Relaxed structures: Si2C3

In Si2C3, every Si atom was replaced by Ge or Sn. Each began in the structure of Si2C3, and the atoms and the lattice relaxed within its symmetry.

Si2C3 (I-4m2), relaxed in TM (VASP):
{"group": "I-4m2", "cell": {"a": 2.962, "c": 21.291}, "sites": [["C", "2a", 0, 0, 0], ["C", "2c", 0, 0.5, 0.25], ["C", "4f", 0, 0.5, 0.0409], ["C", "4f", 0, 0.5, 0.6455], ["Si", "4e", 0, 0, 0.1977], ["Si", "4e", 0, 0, 0.4065]]}

Ge2C3 (I-4m2), relaxed in r2SCAN (our DFT code):
{"group": "I-4m2", "cell": {"a": 3.089, "c": 22.249}, "sites": [["C", "2b", 0, 0, 0.5], ["C", "2d", 0, 0.5, 0.75], ["C", "4f", 0, 0.5, 0.1445], ["C", "4f", 0, 0.5, 0.5391], ["Ge", "4e", 0, 0, 0.0919], ["Ge", "4e", 0, 0, 0.3028]]}

Ge2C3 (I-4m2), relaxed in PBEsol (our DFT code):
{"group": "I-4m2", "cell": {"a": 3.08, "c": 22.251}, "sites": [["C", "2a", 0, 0, 0], ["C", "2c", 0, 0.5, 0.25], ["C", "4f", 0, 0.5, 0.0382], ["C", "4f", 0, 0.5, 0.6442], ["Ge", "4e", 0, 0, 0.1971], ["Ge", "4e", 0, 0, 0.4084]]}

Ge2C3 (I-4m2), relaxed in TM (VASP):
{"group": "I-4m2", "cell": {"a": 3.077, "c": 22.229}, "sites": [["C", "2a", 0, 0, 0], ["C", "2c", 0, 0.5, 0.25], ["C", "4f", 0, 0.5, 0.0385], ["C", "4f", 0, 0.5, 0.6445], ["Ge", "4e", 0, 0, 0.1972], ["Ge", "4e", 0, 0, 0.4081]]}

Sn2C3 (I-4m2), unstable to distortion according to a learned potential, relaxed in PBEsol (our DFT code):
{"group": "I-4m2", "cell": {"a": 3.356, "c": 24.392}, "sites": [["C", "2b", 0, 0, 0.5], ["C", "2d", 0, 0.5, 0.75], ["C", "4f", 0, 0.5, 0.1417], ["C", "4f", 0, 0.5, 0.5334], ["Sn", "4e", 0, 0, 0.0875], ["Sn", "4e", 0, 0, 0.3042]]}

Sn2C3 (I-4m2), unstable to distortion according to a learned potential, relaxed in TM (VASP):
{"group": "I-4m2", "cell": {"a": 3.356, "c": 24.427}, "sites": [["C", "2a", 0, 0, 0], ["C", "2c", 0, 0.5, 0.25], ["C", "4f", 0, 0.5, 0.0334], ["C", "4f", 0, 0.5, 0.6417], ["Sn", "4e", 0, 0, 0.1959], ["Sn", "4e", 0, 0, 0.4125]]}

Ge2C3 (I-4m2), held on the lattice of Si2C3, relaxed in r2SCAN (our DFT code):
{"group": "I-4m2", "cell": {"a": 2.973, "c": 21.321}, "sites": [["C", "2b", 0, 0, 0.5], ["C", "2d", 0, 0.5, 0.75], ["C", "4f", 0, 0.5, 0.1441], ["C", "4f", 0, 0.5, 0.5379], ["Ge", "4e", 0, 0, 0.0914], ["Ge", "4e", 0, 0, 0.3029]]}

Ge2C3 (I-4m2), held on the lattice of Si2C3, relaxed in PBEsol (our DFT code):
{"group": "I-4m2", "cell": {"a": 2.966, "c": 21.351}, "sites": [["C", "2a", 0, 0, 0], ["C", "2c", 0, 0.5, 0.25], ["C", "4f", 0, 0.5, 0.0371], ["C", "4f", 0, 0.5, 0.6439], ["Ge", "4e", 0, 0, 0.1969], ["Ge", "4e", 0, 0, 0.409]]}

Ge2C3 (I-4m2), held on the lattice of Si2C3, relaxed in TM (VASP):
{"group": "I-4m2", "cell": {"a": 2.962, "c": 21.291}, "sites": [["C", "2a", 0, 0, 0], ["C", "2c", 0, 0.5, 0.25], ["C", "4f", 0, 0.5, 0.0368], ["C", "4f", 0, 0.5, 0.6432], ["Ge", "4e", 0, 0, 0.1965], ["Ge", "4e", 0, 0, 0.4098]]}
